LiZrCuAu3 (R3m)

This crystal was modelled from MgZrCu4 (F-43m) by replacing Mg by Li, then replacing 75% of the Cu by Au in an ordered pattern.

The geometry is from r2SCAN (VASP, 520 eV cutoff) under symmetry constraints. Single-point runs followed with LDA (VASP). Values from the machine-learned potential MACE-MPA-0 and MS0 (VASP) follow a separate relaxation.

Computing times, on virtual CPUs of a shared Intel Xeon server
Method | k-points | One run
r2SCAN (VASP) | 10×10×10 | not given
r2SCAN (GPAW) | 10×10×10 | 3.7 min on 8 CPUs
LDA (VASP) | 10×10×10 | not given
MS0 (VASP) | 10×10×10 | not given
MACE-MPA-0 | n/a | under 1 s on 1 CPU
One run is the wall time to compute the 6-atom cell from scratch, at fixed geometry with those k-points, plus any analysis of its bands, orbitals and charges, which differs between methods.

A machine-learned potential finds that this structure, once disturbed, distorts and gains at least 18 meV per atom. MS0 is the first meta-GGA “made simple”. The density of states is a broadened average over interpolated bands, and can be 20% or more from the value at the Fermi level itself.

The crystal is trigonal (R3m). Its primitive cell in fractional coordinates:
a, b, c = 5.143, 5.143, 5.143 Å; α, β, γ = 63.9°, 63.9°, 63.9°
Li 0.0043 0.0043 0.0043
Au 0.373 0.8751 0.373
Au 0.373 0.373 0.8751
Au 0.8751 0.373 0.373
Cu 0.3734 0.3734 0.3734
Zr 0.7512 0.7512 0.7512

Formation energy (eV/atom): r2SCAN gives −0.273, MACE-MPA-0 gives −0.233, MS0 gives −0.401
Volume per atom (Å³): r2SCAN gives 17.41, MACE-MPA-0 gives 17.78, MS0 gives 16.82
Density of states within 0.4 eV of E_F (states/eV per atom): r2SCAN gives 0.56, MS0 gives 0.51, LDA gives 0.61

It has no band gap in r2SCAN, and the states at the Fermi level are mainly Zr d and Au d.

At 0 K, MACE-MPA-0 finds it unstable, with imaginary vibration at the zone centre (down to 36i cm⁻¹).